Relaxed structures: AuGa2

In AuGa2, every Au atom was replaced by Pd, Pt or Hg. Each began in the structure of AuGa2, and the atoms and the lattice relaxed within its symmetry.

AuGa2 (I4/mcm), relaxed in PBE (GPAW):
{"group": "I4/mcm", "cell": {"a": 6.354, "c": 5.558}, "sites": [["Au", "4a", 0, 0, 0.25], ["Ga", "8h", 0.1443, 0.3557, 0.5]]}

PtGa2 (I4/mcm), relaxed in PBE (GPAW) (doubtful):
{"group": "I4/mcm", "cell": {"a": 6.141, "c": 5.413}, "sites": [["Ga", "8h", 0.1523, 0.3477, 0.5], ["Pt", "4a", 0, 0, 0.25]]}

HgGa2 (I4/mcm), held on the lattice of AuGa2, relaxed in PBE (GPAW):
{"group": "I4/mcm", "cell": {"a": 6.355, "c": 5.557}, "sites": [["Ga", "8h", 0.14, 0.36, 0.5], ["Hg", "4a", 0, 0, 0.25]]}
